Relaxed structures: Be2Hg2STe3

Biaxial strain was applied to Be2Hg2STe3 in the (001) plane. Positive strain is tensile. Indices refer to the conventional cell of the ordered crystal (Pmm2). The atoms and the rest of the lattice relaxed, so that the only stress is the imposed one.

Be2Hg2STe3 (Pmm2), relaxed in optB86b-vdW (VASP):
{"group": "Pmm2", "cell": {"a": 4.098, "b": 4.173, "c": 12.274}, "sites": [["Be", "1a", 0, 0, 0.472], ["Be", "1d", 0.5, 0.5, 0.249], ["Hg", "1a", 0, 0, 0.0441], ["Hg", "1d", 0.5, 0.5, 0.7364], ["S", "1b", 0, 0.5, 0.171], ["Te", "1b", 0, 0.5, 0.5797], ["Te", "1c", 0.5, 0, 0.3592], ["Te", "1c", 0.5, 0, 0.8885]]}

Be2Hg2STe3 (Pmm2), relaxed in vdW-DF2 (VASP):
{"group": "Pmm2", "cell": {"a": 4.191, "b": 4.293, "c": 12.895}, "sites": [["Be", "1a", 0, 0, 0.4694], ["Be", "1d", 0.5, 0.5, 0.2528], ["Hg", "1a", 0, 0, 0.0455], ["Hg", "1d", 0.5, 0.5, 0.734], ["S", "1b", 0, 0.5, 0.176], ["Te", "1b", 0, 0.5, 0.5747], ["Te", "1c", 0.5, 0, 0.3597], ["Te", "1c", 0.5, 0, 0.8879]]}

Be2Hg2STe3 (Pmm2), -1% biaxial strain in the (001) plane, relaxed in HSE06 (our DFT code):
{"group": "Pmm2", "cell": {"a": 4.061, "b": 4.126, "c": 12.292}, "sites": [["Be", "1a", 0, 0, 0.473], ["Be", "1d", 0.5, 0.5, 0.2494], ["Hg", "1a", 0, 0, 0.0427], ["Hg", "1d", 0.5, 0.5, 0.7368], ["S", "1b", 0, 0.5, 0.1686], ["Te", "1b", 0, 0.5, 0.5813], ["Te", "1c", 0.5, 0, 0.3601], ["Te", "1c", 0.5, 0, 0.8882]]}

Be2Hg2STe3 (Pmm2), -1% biaxial strain in the (001) plane, relaxed in PBEsol (our DFT code):
{"group": "Pmm2", "cell": {"a": 4.034, "b": 4.101, "c": 12.209}, "sites": [["Be", "1a", 0, 0, 0.4728], ["Be", "1d", 0.5, 0.5, 0.2483], ["Hg", "1a", 0, 0, 0.0437], ["Hg", "1d", 0.5, 0.5, 0.737], ["S", "1b", 0, 0.5, 0.1693], ["Te", "1b", 0, 0.5, 0.581], ["Te", "1c", 0.5, 0, 0.3595], ["Te", "1c", 0.5, 0, 0.8885]]}

Be2Hg2STe3 (Pmm2), -1% biaxial strain in the (001) plane, relaxed in r2SCAN (our DFT code):
{"group": "Pmm2", "cell": {"a": 4.066, "b": 4.134, "c": 12.352}, "sites": [["Be", "1a", 0, 0, 0.4729], ["Be", "1d", 0.5, 0.5, 0.2489], ["Hg", "1a", 0, 0, 0.0428], ["Hg", "1d", 0.5, 0.5, 0.737], ["S", "1b", 0, 0.5, 0.1689], ["Te", "1b", 0, 0.5, 0.5814], ["Te", "1c", 0.5, 0, 0.3598], ["Te", "1c", 0.5, 0, 0.8883]]}

Be2Hg2STe3 (Pmm2), -1% biaxial strain in the (001) plane, relaxed in optB86b-vdW (VASP):
{"group": "Pmm2", "cell": {"a": 4.057, "b": 4.131, "c": 12.41}, "sites": [["Be", "1a", 0, 0, 0.4722], ["Be", "1d", 0.5, 0.5, 0.2492], ["Hg", "1a", 0, 0, 0.0438], ["Hg", "1d", 0.5, 0.5, 0.7363], ["S", "1b", 0, 0.5, 0.1709], ["Te", "1b", 0, 0.5, 0.5797], ["Te", "1c", 0.5, 0, 0.3596], ["Te", "1c", 0.5, 0, 0.8883]]}

Be2Hg2STe3 (Pmm2), -1% biaxial strain in the (001) plane, relaxed in vdW-DF2 (VASP):
{"group": "Pmm2", "cell": {"a": 4.149, "b": 4.25, "c": 13.024}, "sites": [["Be", "1a", 0, 0, 0.4695], ["Be", "1d", 0.5, 0.5, 0.2529], ["Hg", "1a", 0, 0, 0.0453], ["Hg", "1d", 0.5, 0.5, 0.7338], ["S", "1b", 0, 0.5, 0.176], ["Te", "1b", 0, 0.5, 0.5746], ["Te", "1c", 0.5, 0, 0.36], ["Te", "1c", 0.5, 0, 0.8877]]}

Be2Hg2STe3 (Pmm2), -2% biaxial strain in the (001) plane, relaxed in HSE06 (our DFT code):
{"group": "Pmm2", "cell": {"a": 4.02, "b": 4.084, "c": 12.415}, "sites": [["Be", "1a", 0, 0, 0.4731], ["Be", "1d", 0.5, 0.5, 0.2495], ["Hg", "1a", 0, 0, 0.0424], ["Hg", "1d", 0.5, 0.5, 0.7367], ["S", "1b", 0, 0.5, 0.1686], ["Te", "1b", 0, 0.5, 0.5813], ["Te", "1c", 0.5, 0, 0.3604], ["Te", "1c", 0.5, 0, 0.888]]}

Be2Hg2STe3 (Pmm2), -2% biaxial strain in the (001) plane, relaxed in PBEsol (our DFT code):
{"group": "Pmm2", "cell": {"a": 3.993, "b": 4.06, "c": 12.341}, "sites": [["Be", "1a", 0, 0, 0.473], ["Be", "1d", 0.5, 0.5, 0.2485], ["Hg", "1a", 0, 0, 0.0434], ["Hg", "1d", 0.5, 0.5, 0.7368], ["S", "1b", 0, 0.5, 0.1692], ["Te", "1b", 0, 0.5, 0.581], ["Te", "1c", 0.5, 0, 0.3598], ["Te", "1c", 0.5, 0, 0.8883]]}

Be2Hg2STe3 (Pmm2), -2% biaxial strain in the (001) plane, relaxed in r2SCAN (our DFT code):
{"group": "Pmm2", "cell": {"a": 4.025, "b": 4.093, "c": 12.479}, "sites": [["Be", "1a", 0, 0, 0.4731], ["Be", "1d", 0.5, 0.5, 0.2491], ["Hg", "1a", 0, 0, 0.0425], ["Hg", "1d", 0.5, 0.5, 0.7368], ["S", "1b", 0, 0.5, 0.1689], ["Te", "1b", 0, 0.5, 0.5814], ["Te", "1c", 0.5, 0, 0.3601], ["Te", "1c", 0.5, 0, 0.8881]]}

Be2Hg2STe3 (Pmm2), -2% biaxial strain in the (001) plane, relaxed in optB86b-vdW (VASP):
{"group": "Pmm2", "cell": {"a": 4.016, "b": 4.09, "c": 12.545}, "sites": [["Be", "1a", 0, 0, 0.4724], ["Be", "1d", 0.5, 0.5, 0.2494], ["Hg", "1a", 0, 0, 0.0435], ["Hg", "1d", 0.5, 0.5, 0.7361], ["S", "1b", 0, 0.5, 0.1709], ["Te", "1b", 0, 0.5, 0.5797], ["Te", "1c", 0.5, 0, 0.36], ["Te", "1c", 0.5, 0, 0.8881]]}

Be2Hg2STe3 (Pmm2), -2% biaxial strain in the (001) plane, relaxed in vdW-DF2 (VASP):
{"group": "Pmm2", "cell": {"a": 4.107, "b": 4.207, "c": 13.153}, "sites": [["Be", "1a", 0, 0, 0.4696], ["Be", "1d", 0.5, 0.5, 0.253], ["Hg", "1a", 0, 0, 0.0451], ["Hg", "1d", 0.5, 0.5, 0.7337], ["S", "1b", 0, 0.5, 0.1761], ["Te", "1b", 0, 0.5, 0.5746], ["Te", "1c", 0.5, 0, 0.3603], ["Te", "1c", 0.5, 0, 0.8877]]}

Be2Hg2STe3 (Pmm2), -3% biaxial strain in the (001) plane, relaxed in HSE06 (our DFT code):
{"group": "Pmm2", "cell": {"a": 3.979, "b": 4.042, "c": 12.537}, "sites": [["Be", "1a", 0, 0, 0.4733], ["Be", "1d", 0.5, 0.5, 0.2497], ["Hg", "1a", 0, 0, 0.0421], ["Hg", "1d", 0.5, 0.5, 0.7365], ["S", "1b", 0, 0.5, 0.1686], ["Te", "1b", 0, 0.5, 0.5812], ["Te", "1c", 0.5, 0, 0.3607], ["Te", "1c", 0.5, 0, 0.8878]]}

Be2Hg2STe3 (Pmm2), -3% biaxial strain in the (001) plane, relaxed in PBEsol (our DFT code):
{"group": "Pmm2", "cell": {"a": 3.952, "b": 4.018, "c": 12.47}, "sites": [["Be", "1a", 0, 0, 0.4731], ["Be", "1d", 0.5, 0.5, 0.2487], ["Hg", "1a", 0, 0, 0.043], ["Hg", "1d", 0.5, 0.5, 0.7367], ["S", "1b", 0, 0.5, 0.1692], ["Te", "1b", 0, 0.5, 0.581], ["Te", "1c", 0.5, 0, 0.3602], ["Te", "1c", 0.5, 0, 0.8881]]}

Be2Hg2STe3 (Pmm2), -3% biaxial strain in the (001) plane, relaxed in r2SCAN (our DFT code):
{"group": "Pmm2", "cell": {"a": 3.984, "b": 4.051, "c": 12.604}, "sites": [["Be", "1a", 0, 0, 0.4732], ["Be", "1d", 0.5, 0.5, 0.2493], ["Hg", "1a", 0, 0, 0.0422], ["Hg", "1d", 0.5, 0.5, 0.7366], ["S", "1b", 0, 0.5, 0.1689], ["Te", "1b", 0, 0.5, 0.5813], ["Te", "1c", 0.5, 0, 0.3605], ["Te", "1c", 0.5, 0, 0.8879]]}

Be2Hg2STe3 (Pmm2), -3% biaxial strain in the (001) plane, relaxed in optB86b-vdW (VASP):
{"group": "Pmm2", "cell": {"a": 3.975, "b": 4.048, "c": 12.692}, "sites": [["Be", "1a", 0, 0, 0.4724], ["Be", "1d", 0.5, 0.5, 0.2496], ["Hg", "1a", 0, 0, 0.0433], ["Hg", "1d", 0.5, 0.5, 0.7359], ["S", "1b", 0, 0.5, 0.1711], ["Te", "1b", 0, 0.5, 0.5796], ["Te", "1c", 0.5, 0, 0.3603], ["Te", "1c", 0.5, 0, 0.8878]]}

Be2Hg2STe3 (Pmm2), -3% biaxial strain in the (001) plane, relaxed in vdW-DF2 (VASP):
{"group": "Pmm2", "cell": {"a": 4.065, "b": 4.164, "c": 13.323}, "sites": [["Be", "1a", 0, 0, 0.4695], ["Be", "1d", 0.5, 0.5, 0.2532], ["Hg", "1a", 0, 0, 0.0456], ["Hg", "1d", 0.5, 0.5, 0.7333], ["S", "1b", 0, 0.5, 0.1767], ["Te", "1b", 0, 0.5, 0.5739], ["Te", "1c", 0.5, 0, 0.3605], ["Te", "1c", 0.5, 0, 0.8872]]}

Be2Hg2STe3 (Pmm2), -3% biaxial strain in the (001) plane, other dimensions held, relaxed in HSE06 (our DFT code):
{"group": "Pmm2", "cell": {"a": 3.979, "b": 4.042, "c": 12.166}, "sites": [["Be", "1a", 0, 0, 0.4727], ["Be", "1d", 0.5, 0.5, 0.2491], ["Hg", "1a", 0, 0, 0.0436], ["Hg", "1d", 0.5, 0.5, 0.7364], ["S", "1b", 0, 0.5, 0.1697], ["Te", "1b", 0, 0.5, 0.5803], ["Te", "1c", 0.5, 0, 0.36], ["Te", "1c", 0.5, 0, 0.8883]]}

Be2Hg2STe3 (Pmm2), -3% biaxial strain in the (001) plane, other dimensions held, relaxed in PBEsol (our DFT code):
{"group": "Pmm2", "cell": {"a": 3.952, "b": 4.018, "c": 12.076}, "sites": [["Be", "1a", 0, 0, 0.4724], ["Be", "1d", 0.5, 0.5, 0.2481], ["Hg", "1a", 0, 0, 0.0447], ["Hg", "1d", 0.5, 0.5, 0.7365], ["S", "1b", 0, 0.5, 0.1705], ["Te", "1b", 0, 0.5, 0.5798], ["Te", "1c", 0.5, 0, 0.3593], ["Te", "1c", 0.5, 0, 0.8887]]}

Be2Hg2STe3 (Pmm2), -3% biaxial strain in the (001) plane, other dimensions held, relaxed in r2SCAN (our DFT code):
{"group": "Pmm2", "cell": {"a": 3.984, "b": 4.051, "c": 12.223}, "sites": [["Be", "1a", 0, 0, 0.4727], ["Be", "1d", 0.5, 0.5, 0.2487], ["Hg", "1a", 0, 0, 0.0437], ["Hg", "1d", 0.5, 0.5, 0.7366], ["S", "1b", 0, 0.5, 0.1699], ["Te", "1b", 0, 0.5, 0.5805], ["Te", "1c", 0.5, 0, 0.3597], ["Te", "1c", 0.5, 0, 0.8884]]}

Be2Hg2STe3 (Pmm2), -3% biaxial strain in the (001) plane, other dimensions held, relaxed in optB86b-vdW (VASP):
{"group": "Pmm2", "cell": {"a": 3.975, "b": 4.048, "c": 12.274}, "sites": [["Be", "1a", 0, 0, 0.472], ["Be", "1d", 0.5, 0.5, 0.2489], ["Hg", "1a", 0, 0, 0.0446], ["Hg", "1d", 0.5, 0.5, 0.7359], ["S", "1b", 0, 0.5, 0.1718], ["Te", "1b", 0, 0.5, 0.5789], ["Te", "1c", 0.5, 0, 0.3595], ["Te", "1c", 0.5, 0, 0.8884]]}

Be2Hg2STe3 (Pmm2), -3% biaxial strain in the (001) plane, other dimensions held, relaxed in vdW-DF2 (VASP):
{"group": "Pmm2", "cell": {"a": 4.065, "b": 4.164, "c": 12.895}, "sites": [["Be", "1a", 0, 0, 0.4698], ["Be", "1d", 0.5, 0.5, 0.2524], ["Hg", "1a", 0, 0, 0.0456], ["Hg", "1d", 0.5, 0.5, 0.7338], ["S", "1b", 0, 0.5, 0.1761], ["Te", "1b", 0, 0.5, 0.5745], ["Te", "1c", 0.5, 0, 0.3599], ["Te", "1c", 0.5, 0, 0.8878]]}
